MnV2As2O10 (Fdd2)

The starting structure is that of CdV2P2O10 (Fdd2), with Cd replaced by Mn, and P replaced by As.

VASP relaxed the atoms and the lattice in PBE+U, with PBE PAW potentials (O, V_pv, Mn_pv, As), a 520 eV cutoff, Gaussian smearing of 0.05 eV, U = 3.25 eV on V d, U = 3.9 eV on Mn d and 4×4×4 k-points along the computed cell's own vectors. r2SCAN was run once at that geometry, with no U, from the same starting spins. The spins are collinear and spin–orbit coupling is left out, so no moment has an orbital part. An atom's moment is the part within a sphere round it, so the atoms' moments needn't add up to the cell's. In a test, such moments on V to Ni lay typically 0.2 to 0.4 μB from measured ordered moments. In a test, a search of spin orders like the one below ended with antiparallel spins for three in four known antiferromagnets, and with parallel ones for seven in eight ferromagnets.

Computing times, on virtual CPUs of a shared Intel Xeon server
Method | k-points | Work | Runs | Total CPU time
PBE+U (VASP) | 4×4×4 | 1 cell of 30 atoms, relaxed | 4 | 5 h
r2SCAN (VASP) | 4×4×4 | 1 cell of 30 atoms, fixed geometry | 1 | 2.8 h
A total includes any relaxation, mostly from another method's geometry, and further runs for band edges, spin states, other properties or references, whose cells and meshes can differ.

The PBE+U formation energy is against the pure elements, each relaxed by the same method but with no U on V or Mn. It includes the fitted corrections of Wang et al. (2021) that the Materials Project uses: −0.687 eV for each O, −1.700 eV for each V and −1.668 eV for each Mn. In a test on known compounds, such values lay typically 0.05 eV per atom from measured enthalpies, and over 0.18 in one case of ten. It doesn't show whether the crystal is stable against other compounds.

Net spin moment of the 30-atom cell: PBE+U gives 14.00 μB, r2SCAN gives 14.00 μB
Formation energy: PBE+U gives −2.026 eV/atom
Volume: PBE+U gives 12.19 Å³ per atom

In PBE+U the state given has parallel spins, and a gap at the computed k-points. Its spins started with sizes of 3 μB on V and 5 μB on Mn. The crystal was first relaxed from a start with parallel spins, and two other patterns of signs were then tried at that geometry. The first state is the one given. The nearest other had antiparallel spins that don't cancel, with a net moment of 4.00 μB for this cell, and lay 1 meV per atom of Mn or V above it. So small a difference leaves the true order open. The relaxation kept the symmetry of the atoms and their starting spins. Any distortions of under 0.02 Å were then averaged out.

The crystal is orthorhombic (Fdd2). Its 30-atom cell in extended XYZ format, in Å:
30
Lattice="0 8.4954 3.7084 5.8032 0 3.7084 5.8032 8.4954 0" pbc="T T T"
O 7.22 12.356 3.422
O 7.323 8.808 5.661
O 7.185 4.56 3.807
O 5.647 11.212 1.394
O 5.861 10.898 6.128
O 8.548 10.027 3.248
O 8.63 11.259 5.511
O 4.319 8.882 1.568
O 8.779 14.227 5.511
O 5.96 5.779 1.394
O 3.058 6.964 3.248
O 5.729 9.98 3.656
O 4.386 4.635 3.422
O 7.288 8.109 1.568
O 8.647 6.65 4.274
O 5.878 7.011 3.656
O 4.283 8.183 5.661
O 5.746 6.093 6.128
O 4.421 12.431 3.807
O 2.959 10.341 4.274
V 4.205 10.746 2.668
V 4.5 6.498 4.522
V 7.401 6.245 2.668
V 7.107 10.493 4.522
Mn 5.803 8.495 7.287
Mn 2.902 4.248 1.724
As 5.859 13.402 3.644
As 2.845 0.659 1.79
As 5.747 3.589 3.644
As 2.958 7.836 1.79

Spin moments in μB, in the same order of atoms:
PBE+U: 0.00 0.00 0.00 0.01 0.01 0.01 −0.12 0.00 −0.12 0.01 0.01 −0.12 0.00 0.00 0.01 −0.12 0.00 0.01 0.00 0.01 1.08 1.08 1.08 1.08 4.68 4.68 0.01 0.01 0.01 0.01
r2SCAN: 0.01 0.01 0.01 0.02 0.01 0.02 −0.14 0.01 −0.14 0.02 0.02 −0.14 0.01 0.01 0.01 −0.14 0.01 0.01 0.01 0.01 1.08 1.08 1.08 1.08 4.63 4.63 0.02 0.02 0.02 0.02